Computed properties of TaBGe2 (P3m1)

TaBGe2 was built from VBGe2 (P3m1; itself made from SiC by substitution) by replacing V by Ta.

How was it computed?
We optimised the atoms and lattice with plane-wave r2SCAN in VASP, keeping the symmetry. For comparison we relaxed it with PBEsol (VASP), the machine-learned potential PET-OMat-S and SCAN (GPAW).

Computing times, on virtual CPUs of a shared Intel Xeon server
Method | k-points | One run
r2SCAN (VASP) | 13×13×8 | not given
r2SCAN (GPAW) | 13×13×8 | 2.2 min on 2 CPUs
PBEsol (VASP) | 13×13×8 | not given
SCAN (GPAW) | 13×13×8 | 2.2 min on 2 CPUs
PET-OMat-S | n/a | under 1 s on 1 CPU
One run is the wall time to compute the 4-atom cell from scratch, at fixed geometry with those k-points, plus any analysis of its bands, orbitals and charges, which differs between methods.

What does the calculation predict?
Property | r2SCAN | PBEsol | PET-OMat-S | SCAN
Formation energy (eV/atom) | 0.276 | 0.281 | 0.347 | n/a
Volume per atom (Å³) | 17.12 | 16.66 | 17.45 | 16.74
Bulk modulus (GPa) | n/a | n/a | 94 | n/a
Highest TO phonon at Γ (cm⁻¹) | 561 | 554 | 496 | n/a

It has no band gap in r2SCAN.

What is known of its stability?
At 0 K, r2SCAN finds no imaginary vibration at the zone centre. In r2SCAN it is unstable against its elements.

Where are the atoms?
data_TaBGe2
_symmetry_space_group_name_H-M 'P3m1'
_symmetry_Int_Tables_number 156
_cell_length_a 3.781
_cell_length_b 3.781
_cell_length_c 5.533
_cell_angle_alpha 90
_cell_angle_beta 90
_cell_angle_gamma 120
loop_
_atom_site_label
_atom_site_fract_x
_atom_site_fract_y
_atom_site_fract_z
B1 0.6667 0.3333 0.7116
Ta1 0.3333 0.6667 0.622
Ge1 0.3333 0.6667 0.0962
Ge2 0.6667 0.3333 0.3203

Ta has 3 B at 2.24 and 5 Ge at 2.62 to 2.91 Å.